NaLaRu2O6 (Amm2)

The starting structure is that of SrRuO3 (Cmcm), with Sr replaced by equal parts of Na and La in one ordered arrangement.

VASP relaxed the cell in PBE, with PBE PAW potentials (O, Na_pv, Ru_pv, La), a 520 eV cutoff, Gaussian smearing of 0.1 eV. A copy was also relaxed with the machine-learned potential MACE-MPA-0.

Computing times, on virtual CPUs of a shared server
Method | k-points | One run
PBE (VASP) | 4×10×10 | 2.9 min on 16 CPUs
MACE-MPA-0 | n/a | under 1 s on 1 CPU
One run is the wall time to compute the 10-atom cell from scratch, at fixed geometry with those k-points, plus any analysis of its bands, orbitals and charges, which differs between methods.

The density of states is a broadened average over interpolated bands, and can be 20% or more from the value at the Fermi level itself. PBE often misses the gap of magnetic compounds like this one. The spins were started parallel, and another order may lie lower.

The crystal is orthorhombic (Amm2). Its primitive cell in JSON:
{"lattice_angstrom": [[0.0, 7.4049, 0.0], [-1.6157, 0.0, 4.9962], [1.6157, 0.0, 4.9962]], "species": ["O", "O", "O", "O", "O", "O", "Na", "Ru", "Ru", "La"], "fractional": [[0.5, 0.9454, 0.9454], [0.0, 0.0633, 0.0633], [0.7093, 0.621, 0.621], [0.8018, 0.3757, 0.3757], [0.2907, 0.621, 0.621], [0.1982, 0.3757, 0.3757], [0.5, 0.2515, 0.2515], [0.2575, 0.9978, 0.9978], [0.7425, 0.9978, 0.9978], [0.0, 0.7509, 0.7509]]}

Property | PBE | MACE-MPA-0
Formation energy (eV/atom) | −1.688 | −1.813
Spin moment per atom (μB) | 0.14 | n/a
Volume per atom (Å³) | 11.96 | 12.06
Bulk modulus (GPa) | n/a | 137
Density of states at E_F (states/eV per atom) | 0.54 | n/a

It has no band gap in PBE, and the states at the Fermi level are mainly Ru d and O p.

At 0 K, MACE-MPA-0 finds no imaginary vibration in a supercell of 80 atoms.